Relaxed structures: Pt4NiAl5

In Pt4NiAl5, a fraction x of the Al atoms was replaced by Co. Every composition used one cell of 10 atoms with 5 of these sites, and the atoms and the lattice relaxed.

Pt4NiAl5 (Cmmm), relaxed in PBEsol:
{"group": "Cmmm", "cell": {"a": 4.224, "b": 21.12, "c": 3.106}, "sites": [["Al", "2b", 0, 0.5, 0], ["Al", "4i", 0, 0.0937, 0], ["Al", "4i", 0, 0.2996, 0], ["Ni", "2d", 0, 0, 0.5], ["Pt", "4j", 0, 0.1966, 0.5], ["Pt", "4j", 0, 0.4023, 0.5]]}

Pt4NiAl5 (Cmmm), relaxed in r2SCAN+rVV10:
{"group": "Cmmm", "cell": {"a": 4.22, "b": 21.105, "c": 3.104}, "sites": [["Al", "2b", 0, 0.5, 0], ["Al", "4i", 0, 0.0937, 0], ["Al", "4i", 0, 0.2996, 0], ["Ni", "2d", 0, 0, 0.5], ["Pt", "4j", 0, 0.1968, 0.5], ["Pt", "4j", 0, 0.4024, 0.5]]}

Pt4NiAl5 (Cmmm), relaxed in HSE06:
{"group": "Cmmm", "cell": {"a": 4.239, "b": 21.196, "c": 3.097}, "sites": [["Al", "2b", 0, 0.5, 0], ["Al", "4i", 0, 0.0934, 0], ["Al", "4i", 0, 0.2995, 0], ["Ni", "2d", 0, 0, 0.5], ["Pt", "4j", 0, 0.1963, 0.5], ["Pt", "4j", 0, 0.402, 0.5]]}

Pt4NiAl4Co (Amm2), spin-polarized, relaxed in PBEsol:
{"group": "Amm2", "cell": {"a": 3.618, "b": 3.83, "c": 19.388}, "sites": [["Al", "2a", 0, 0, 0.1067], ["Al", "2a", 0, 0, 0.29], ["Al", "2a", 0, 0, 0.5026], ["Al", "2a", 0, 0, 0.9001], ["Co", "2a", 0, 0, 0.6985], ["Ni", "2b", 0.5, 0, 0.0001], ["Pt", "2b", 0.5, 0, 0.1987], ["Pt", "2b", 0.5, 0, 0.4059], ["Pt", "2b", 0.5, 0, 0.596], ["Pt", "2b", 0.5, 0, 0.8013]]}

Pt4NiAl4Co (Amm2), spin-polarized, relaxed in r2SCAN+rVV10:
{"group": "Amm2", "cell": {"a": 3.591, "b": 3.849, "c": 19.643}, "sites": [["Al", "2a", 0, 0, 0.1033], ["Al", "2a", 0, 0, 0.2934], ["Al", "2a", 0, 0, 0.5013], ["Al", "2a", 0, 0, 0.9017], ["Co", "2a", 0, 0, 0.6987], ["Ni", "2b", 0.5, 0, 0.9998], ["Pt", "2b", 0.5, 0, 0.1987], ["Pt", "2b", 0.5, 0, 0.4058], ["Pt", "2b", 0.5, 0, 0.5944], ["Pt", "2b", 0.5, 0, 0.8028]]}

Pt4NiAl2Co3 (Amm2), spin-polarized, relaxed in r2SCAN+rVV10:
{"group": "Amm2", "cell": {"a": 3.594, "b": 3.792, "c": 19.283}, "sites": [["Al", "2a", 0, 0, 0.5013], ["Al", "2a", 0, 0, 0.6992], ["Co", "2a", 0, 0, 0.0937], ["Co", "2a", 0, 0, 0.3054], ["Co", "2a", 0, 0, 0.9], ["Ni", "2b", 0.5, 0, 0.9992], ["Pt", "2b", 0.5, 0, 0.1987], ["Pt", "2b", 0.5, 0, 0.4061], ["Pt", "2b", 0.5, 0, 0.5951], ["Pt", "2b", 0.5, 0, 0.8014]]}

Pt4NiAl2Co3 (Amm2), spin-polarized, relaxed in HSE06:
{"group": "Amm2", "cell": {"a": 3.549, "b": 3.944, "c": 19.463}, "sites": [["Al", "2a", 0, 0, 0.5011], ["Al", "2a", 0, 0, 0.7001], ["Co", "2a", 0, 0, 0.0938], ["Co", "2a", 0, 0, 0.3035], ["Co", "2a", 0, 0, 0.9018], ["Ni", "2b", 0.5, 0, 0.9997], ["Pt", "2b", 0.5, 0, 0.1982], ["Pt", "2b", 0.5, 0, 0.4051], ["Pt", "2b", 0.5, 0, 0.5963], ["Pt", "2b", 0.5, 0, 0.8002]]}

Pt4NiAlCo4 (Cmmm), spin-polarized, relaxed in PBEsol:
{"group": "Cmmm", "cell": {"a": 3.734, "b": 18.613, "c": 3.648}, "sites": [["Al", "2b", 0, 0.5, 0], ["Co", "4i", 0, 0.1012, 0], ["Co", "4i", 0, 0.3031, 0], ["Ni", "2d", 0, 0, 0.5], ["Pt", "4j", 0, 0.1994, 0.5], ["Pt", "4j", 0, 0.4043, 0.5]]}

Pt4NiAlCo4 (Cmmm), spin-polarized, relaxed in r2SCAN+rVV10:
{"group": "Cmmm", "cell": {"a": 3.681, "b": 19.086, "c": 3.684}, "sites": [["Al", "2b", 0, 0.5, 0], ["Co", "4i", 0, 0.1008, 0], ["Co", "4i", 0, 0.3022, 0], ["Ni", "2d", 0, 0, 0.5], ["Pt", "4j", 0, 0.1989, 0.5], ["Pt", "4j", 0, 0.4053, 0.5]]}

Pt4NiCo5 (Cmmm), spin-polarized, relaxed in PBEsol:
{"group": "Cmmm", "cell": {"a": 3.693, "b": 18.421, "c": 3.664}, "sites": [["Co", "2b", 0, 0.5, 0], ["Co", "4i", 0, 0.0951, 0], ["Co", "4i", 0, 0.301, 0], ["Ni", "2d", 0, 0, 0.5], ["Pt", "4j", 0, 0.1983, 0.5], ["Pt", "4j", 0, 0.405, 0.5]]}

Pt4NiCo5 (Cmmm), spin-polarized, relaxed in r2SCAN+rVV10:
{"group": "Cmmm", "cell": {"a": 3.7, "b": 18.468, "c": 3.717}, "sites": [["Co", "2b", 0, 0.5, 0], ["Co", "4i", 0, 0.0943, 0], ["Co", "4i", 0, 0.3014, 0], ["Ni", "2d", 0, 0, 0.5], ["Pt", "4j", 0, 0.1981, 0.5], ["Pt", "4j", 0, 0.4058, 0.5]]}

Pt4NiCo5 (Cmmm), spin-polarized, relaxed in HSE06:
{"group": "Cmmm", "cell": {"a": 3.91, "b": 19.194, "c": 3.644}, "sites": [["Co", "2b", 0, 0.5, 0], ["Co", "4i", 0, 0.0966, 0], ["Co", "4i", 0, 0.3023, 0], ["Ni", "2d", 0, 0, 0.5], ["Pt", "4j", 0, 0.1989, 0.5], ["Pt", "4j", 0, 0.4049, 0.5]]}
